Crystal record: Ru2PtAl3 (P4/mmm)

Ru2PtAl3 was derived from Ru2CuAl3 (P4/mmm) by replacing Cu by Pt.

Structure relaxed by r2SCAN in our DFT code. Relaxed separately: PBEsol (our DFT code).

Computing times, on virtual CPUs of a shared Intel Xeon server
Method | k-points | One run
r2SCAN (our DFT code) | 13×13×5 | 82 s on 1 CPU
PBEsol (our DFT code) | 13×13×5 | 56 s on 1 CPU
rMS-RPBEl (VASP) | 13×13×5 | not given
rSCAN (GPAW) | 13×13×5 | not given
HSE06 (our DFT code) | 11×11×4 | 1.8 min on 4 CPUs
One run is the wall time to compute the 6-atom cell from scratch, at fixed geometry with those k-points, plus any analysis of its bands, orbitals and charges, which differs between methods.

The plasma energy is the unscreened one, from the bands' slopes on the Fermi surface, which was sampled on a fine grid of its own, and not on the k-mesh. It is not the plasmon's energy, which is shifted by transitions between bands. Among metals that have been measured, Drude fits to optical data mostly come within 10% of such values for simple and noble metals. They are up to about 40% lower for transition metals and their compounds, and lower still for strongly correlated ones. The mean over directions is a root mean square. Spin-orbit coupling can matter with Pt: in tests on metals with 5d elements, it lowered the plasma energy by 5% typically and 17% at most. The resistivity is only the part that phonons cause in a perfect, ordered crystal, by the Boltzmann equation with harmonic phonons and no thermal expansion. In tests, half of 74 compounds measured 1.1 to 2 times r2SCAN's value, or 1.2 to 2.1 times PBEsol's, in part from their defects. A quarter measured more, carbides often several times as much, and a few about a third less than was computed. Spin-orbit coupling is left out, and can matter with Pt: in tests with Ta, W, Re, Ir and Pt, leaving it out put the resistivity 4 to 36% low. The mean over directions is the inverse of the mean conductivity, and is near a polycrystal's value.

Formation energy (eV/atom): r2SCAN gives −0.901, PBEsol gives −0.815
Volume per atom (Å³): r2SCAN gives 13.54, PBEsol gives 13.46
Resistivity from phonons at 300 K (mean over directions), in μΩ cm: r2SCAN gives 7.32, PBEsol gives 9.06
Drude plasma energy (mean over directions), in eV: r2SCAN gives 5.60, PBEsol gives 5.44

It has no band gap in r2SCAN, and the states at the Fermi level are mainly Ru d. It has none in HSE06 either.

At 0 K, r2SCAN finds no imaginary vibration in a supercell of 192 atoms.

The crystal is tetragonal (P4/mmm). Its primitive cell in extended XYZ format, in Å:
6
Lattice="3.0192 0 0 0 3.0192 0 0 0 8.9143" pbc="T T T"
Al 1.51 1.51 4.457
Al 1.51 1.51 1.611
Al 1.51 1.51 7.303
Pt 0 0 0
Ru 0 0 2.968
Ru 0 0 5.946